Relaxed structures: Fe4Co5Ni

A uniaxial stress strained Fe4Co5Ni along [100]. Positive strain is tensile. The atoms and the rest of the lattice relaxed, so that the only stress is the imposed one.

Fe4Co5Ni (P4/mmm), spin-polarized, relaxed in PBEsol (VASP):
{"group": "P4/mmm", "cell": {"a": 2.793, "c": 13.9}, "sites": [["Co", "1b", 0, 0, 0.5], ["Co", "2g", 0, 0, 0.1016], ["Co", "2g", 0, 0, 0.2988], ["Fe", "2h", 0.5, 0.5, 0.1959], ["Fe", "2h", 0.5, 0.5, 0.3987], ["Ni", "1c", 0.5, 0.5, 0]]}

Fe4Co5Ni (P4/mmm), -3% uniaxial strain along [100], spin-polarized, relaxed in r2SCAN (VASP):
{"group": "Pmmm", "cell": {"a": 2.744, "b": 2.864, "c": 14.193}, "sites": [["Co", "1c", 0, 0, 0.5], ["Co", "2q", 0, 0, 0.1011], ["Co", "2q", 0, 0, 0.2998], ["Fe", "2t", 0.5, 0.5, 0.1969], ["Fe", "2t", 0.5, 0.5, 0.399], ["Ni", "1f", 0.5, 0.5, 0]]}

Fe4Co5Ni (P4/mmm), -3% uniaxial strain along [100], spin-polarized, relaxed in PBEsol (VASP):
{"group": "Pmmm", "cell": {"a": 2.71, "b": 2.84, "c": 14.012}, "sites": [["Co", "1c", 0, 0, 0.5], ["Co", "2q", 0, 0, 0.1021], ["Co", "2q", 0, 0, 0.2991], ["Fe", "2t", 0.5, 0.5, 0.1966], ["Fe", "2t", 0.5, 0.5, 0.3989], ["Ni", "1f", 0.5, 0.5, 0]]}

Fe4Co5Ni (P4/mmm), -1.5% uniaxial strain along [100], spin-polarized, relaxed in r2SCAN (VASP):
{"group": "Pmmm", "cell": {"a": 2.786, "b": 2.846, "c": 14.128}, "sites": [["Co", "1c", 0, 0, 0.5], ["Co", "2q", 0, 0, 0.1007], ["Co", "2q", 0, 0, 0.2996], ["Fe", "2t", 0.5, 0.5, 0.1966], ["Fe", "2t", 0.5, 0.5, 0.3989], ["Ni", "1f", 0.5, 0.5, 0]]}

Fe4Co5Ni (P4/mmm), -1.5% uniaxial strain along [100], spin-polarized, relaxed in PBEsol (VASP):
{"group": "Pmmm", "cell": {"a": 2.752, "b": 2.813, "c": 13.977}, "sites": [["Co", "1c", 0, 0, 0.5], ["Co", "2q", 0, 0, 0.1021], ["Co", "2q", 0, 0, 0.2991], ["Fe", "2t", 0.5, 0.5, 0.1964], ["Fe", "2t", 0.5, 0.5, 0.3989], ["Ni", "1f", 0.5, 0.5, 0]]}

Fe4Co5Ni (P4/mmm), +1.5% uniaxial strain along [100], spin-polarized, relaxed in r2SCAN (VASP):
{"group": "Pmmm", "cell": {"a": 2.812, "b": 2.871, "c": 14.002}, "sites": [["Co", "1c", 0, 0, 0.5], ["Co", "2q", 0, 0, 0.0999], ["Co", "2q", 0, 0, 0.2993], ["Fe", "2t", 0.5, 0.5, 0.1961], ["Fe", "2t", 0.5, 0.5, 0.3987], ["Ni", "1f", 0.5, 0.5, 0]]}

Fe4Co5Ni (P4/mmm), +1.5% uniaxial strain along [100], spin-polarized, relaxed in PBEsol (VASP):
{"group": "Pmmm", "cell": {"a": 2.778, "b": 2.835, "c": 13.794}, "sites": [["Co", "1c", 0, 0, 0.5], ["Co", "2q", 0, 0, 0.1011], ["Co", "2q", 0, 0, 0.2986], ["Fe", "2t", 0.5, 0.5, 0.1955], ["Fe", "2t", 0.5, 0.5, 0.3986], ["Ni", "1f", 0.5, 0.5, 0]]}

Fe4Co5Ni (P4/mmm), +3% uniaxial strain along [100], spin-polarized, relaxed in r2SCAN (VASP):
{"group": "Pmmm", "cell": {"a": 2.794, "b": 2.913, "c": 13.943}, "sites": [["Co", "1c", 0, 0, 0.5], ["Co", "2q", 0, 0, 0.1], ["Co", "2q", 0, 0, 0.2993], ["Fe", "2t", 0.5, 0.5, 0.196], ["Fe", "2t", 0.5, 0.5, 0.3987], ["Ni", "1f", 0.5, 0.5, 0]]}

Fe4Co5Ni (P4/mmm), +3% uniaxial strain along [100], spin-polarized, relaxed in PBEsol (VASP):
{"group": "Pmmm", "cell": {"a": 2.767, "b": 2.877, "c": 13.652}, "sites": [["Co", "1c", 0, 0, 0.5], ["Co", "2q", 0, 0, 0.1001], ["Co", "2q", 0, 0, 0.2981], ["Fe", "2t", 0.5, 0.5, 0.1947], ["Fe", "2t", 0.5, 0.5, 0.3984], ["Ni", "1f", 0.5, 0.5, 0]]}

Fe4Co5Ni (P4/mmm), +3% uniaxial strain along [100], other dimensions held, spin-polarized, relaxed in r2SCAN (VASP):
{"group": "Pmmm", "cell": {"a": 2.828, "b": 2.913, "c": 14.065}, "sites": [["Co", "1c", 0, 0, 0.5], ["Co", "2q", 0, 0, 0.1], ["Co", "2q", 0, 0, 0.2993], ["Fe", "2t", 0.5, 0.5, 0.1961], ["Fe", "2t", 0.5, 0.5, 0.3987], ["Ni", "1f", 0.5, 0.5, 0]]}

Fe4Co5Ni (P4/mmm), +3% uniaxial strain along [100], other dimensions held, spin-polarized, relaxed in PBEsol (VASP):
{"group": "Pmmm", "cell": {"a": 2.794, "b": 2.877, "c": 13.901}, "sites": [["Co", "1c", 0, 0, 0.5], ["Co", "2q", 0, 0, 0.1012], ["Co", "2q", 0, 0, 0.2988], ["Fe", "2t", 0.5, 0.5, 0.1955], ["Fe", "2t", 0.5, 0.5, 0.3986], ["Ni", "1f", 0.5, 0.5, 0]]}
